Relaxed structures: Ti3Nb2N5

Biaxial strain was applied to Ti3Nb2N5 in the (001) plane. Positive strain is tensile. Indices refer to the conventional cell of the ordered crystal (Immm). On the cubic axes of the simpler crystal in which Ti and Nb aren't told apart, (001) is of the type {110}. The atoms and the rest of the lattice relaxed, so that the only stress is the imposed one.

Ti3Nb2N5 (Immm), relaxed in r2SCAN (VASP):
{"group": "Immm", "cell": {"a": 3.022, "b": 4.314, "c": 15.377}, "sites": [["N", "2b", 0, 0.5, 0.5], ["N", "4j", 0, 0.5, 0.0966], ["N", "4j", 0, 0.5, 0.3077], ["Nb", "4i", 0, 0, 0.2982], ["Ti", "2c", 0, 0, 0.5], ["Ti", "4i", 0, 0, 0.0953]]}

Ti3Nb2N5 (Immm), -1% biaxial strain in the (001) plane, relaxed in r2SCAN (VASP):
{"group": "Immm", "cell": {"a": 2.992, "b": 4.271, "c": 15.514}, "sites": [["N", "2b", 0, 0.5, 0.5], ["N", "4j", 0, 0.5, 0.0965], ["N", "4j", 0, 0.5, 0.3084], ["Nb", "4i", 0, 0, 0.2979], ["Ti", "2c", 0, 0, 0.5], ["Ti", "4i", 0, 0, 0.0943]]}

Ti3Nb2N5 (Immm), -1% biaxial strain in the (001) plane, relaxed in PBEsol (Quantum ESPRESSO):
{"group": "Immm", "cell": {"a": 2.974, "b": 4.24, "c": 15.348}, "sites": [["N", "2b", 0, 0.5, 0.5], ["N", "4j", 0, 0.5, 0.0966], ["N", "4j", 0, 0.5, 0.3075], ["Nb", "4i", 0, 0, 0.2988], ["Ti", "2c", 0, 0, 0.5], ["Ti", "4i", 0, 0, 0.0946]]}

Ti3Nb2N5 (Immm), +1% biaxial strain in the (001) plane, relaxed in r2SCAN (VASP):
{"group": "Immm", "cell": {"a": 3.052, "b": 4.357, "c": 15.253}, "sites": [["N", "2b", 0, 0.5, 0.5], ["N", "4j", 0, 0.5, 0.0968], ["N", "4j", 0, 0.5, 0.307], ["Nb", "4i", 0, 0, 0.2985], ["Ti", "2c", 0, 0, 0.5], ["Ti", "4i", 0, 0, 0.0961]]}

Ti3Nb2N5 (Immm), +1% biaxial strain in the (001) plane, relaxed in PBEsol (Quantum ESPRESSO):
{"group": "Immm", "cell": {"a": 3.034, "b": 4.326, "c": 15.104}, "sites": [["N", "2b", 0, 0.5, 0.5], ["N", "4j", 0, 0.5, 0.0967], ["N", "4j", 0, 0.5, 0.3064], ["Nb", "4i", 0, 0, 0.2992], ["Ti", "2c", 0, 0, 0.5], ["Ti", "4i", 0, 0, 0.0962]]}

Ti3Nb2N5 (Immm), +2% biaxial strain in the (001) plane, relaxed in r2SCAN (VASP):
{"group": "Immm", "cell": {"a": 3.082, "b": 4.4, "c": 15.137}, "sites": [["N", "2b", 0, 0.5, 0.5], ["N", "4j", 0, 0.5, 0.0969], ["N", "4j", 0, 0.5, 0.3064], ["Nb", "4i", 0, 0, 0.2987], ["Ti", "2c", 0, 0, 0.5], ["Ti", "4i", 0, 0, 0.0968]]}

Ti3Nb2N5 (Immm), +2% biaxial strain in the (001) plane, relaxed in PBEsol (Quantum ESPRESSO):
{"group": "Immm", "cell": {"a": 3.064, "b": 4.369, "c": 14.991}, "sites": [["N", "2b", 0, 0.5, 0.5], ["N", "4j", 0, 0.5, 0.0968], ["N", "4j", 0, 0.5, 0.3059], ["Nb", "4i", 0, 0, 0.2994], ["Ti", "2c", 0, 0, 0.5], ["Ti", "4i", 0, 0, 0.0969]]}

Ti3Nb2N5 (Immm), +2% biaxial strain in the (001) plane, other dimensions held, relaxed in r2SCAN (VASP):
{"group": "Immm", "cell": {"a": 3.082, "b": 4.4, "c": 15.377}, "sites": [["N", "2b", 0, 0.5, 0.5], ["N", "4j", 0, 0.5, 0.0969], ["N", "4j", 0, 0.5, 0.3067], ["Nb", "4i", 0, 0, 0.2985], ["Ti", "2c", 0, 0, 0.5], ["Ti", "4i", 0, 0, 0.0962]]}

Ti3Nb2N5 (Immm), +2% biaxial strain in the (001) plane, other dimensions held, relaxed in PBEsol (Quantum ESPRESSO):
{"group": "Immm", "cell": {"a": 3.064, "b": 4.369, "c": 15.22}, "sites": [["N", "2b", 0, 0.5, 0.5], ["N", "4j", 0, 0.5, 0.0969], ["N", "4j", 0, 0.5, 0.3061], ["Nb", "4i", 0, 0, 0.2992], ["Ti", "2c", 0, 0, 0.5], ["Ti", "4i", 0, 0, 0.0963]]}
